Relaxed structures: SnSiO4

Films of SnSiO4 with (010) faces were cut to different thicknesses. Each has the bulk's composition, and bare surfaces. Indices refer to the conventional cell of the ordered crystal (Cmmm). On the tetragonal axes of the simpler crystal in which Si and Sn aren't told apart, (010) is of the type {110}. The in-plane lattice was held at the bulk's, and all atoms relaxed.

SnSiO4 (Cmmm), relaxed in LDA (SIESTA):
{"group": "Cmmm", "cell": {"a": 6.23, "b": 6.396, "c": 2.966}, "sites": [["O", "4h", 0.2201, 0, 0.5], ["O", "4i", 0, 0.3235, 0], ["Si", "2c", 0, 0.5, 0.5], ["Sn", "2a", 0, 0, 0]]}

The (010) surface of SnSiO4 (Cmmm), 6.4 Å film, relaxed in LDA (SIESTA):
12
Lattice="6.2309 0 0 0 2.9661 0 0 0 18.4975" pbc="T T F"
O 0 0 6.349
Si 0 1.483 7.25
O 1.81 1.483 7.387
O 4.421 1.483 7.387
Sn 3.115 0 7.889
O 0 0 8.629
O 3.115 0 9.869
Sn 0 0 10.609
O 1.305 1.483 11.11
O 4.926 1.483 11.11
Si 3.115 1.483 11.248
O 3.115 0 12.148

The (010) surface of SnSiO4 (Cmmm), 9.7 Å film, relaxed in LDA (SIESTA):
18
Lattice="6.2309 0 0 0 2.9661 0 0 0 21.7163" pbc="T T F"
O 0 0 6.498
Si 0 1.483 7.435
O 1.813 1.483 7.41
O 4.417 1.483 7.41
Sn 3.115 0 7.756
O 0 0 8.781
O 3.115 0 9.741
Sn 0 0 10.858
O 1.407 1.483 10.858
Si 3.115 1.483 10.858
O 4.824 1.483 10.858
O 3.115 0 11.976
O 0 0 12.935
Sn 3.115 0 13.961
Si 0 1.483 14.281
O 1.813 1.483 14.306
O 4.417 1.483 14.306
O 0 0 15.219

The (010) surface of SnSiO4 (Cmmm), 12.9 Å film, relaxed in LDA (SIESTA):
24
Lattice="6.2309 0 0 0 2.9661 0 0 0 24.9351" pbc="T T F"
O 0 0 6.433
Si 0 1.483 7.358
O 1.815 1.483 7.417
O 4.416 1.483 7.417
Sn 3.115 0 7.834
O 0 0 8.711
O 3.115 0 9.821
Sn 0 0 10.739
O 1.382 1.483 10.903
O 4.849 1.483 10.903
Si 3.115 1.483 11.007
O 3.115 0 12.078
O 0 0 12.857
Si 0 1.483 13.928
O 1.734 1.483 14.032
O 4.497 1.483 14.032
Sn 3.115 0 14.196
O 0 0 15.114
O 3.115 0 16.224
Sn 0 0 17.101
O 1.3 1.483 17.518
O 4.931 1.483 17.518
Si 3.115 1.483 17.577
O 3.115 0 18.502
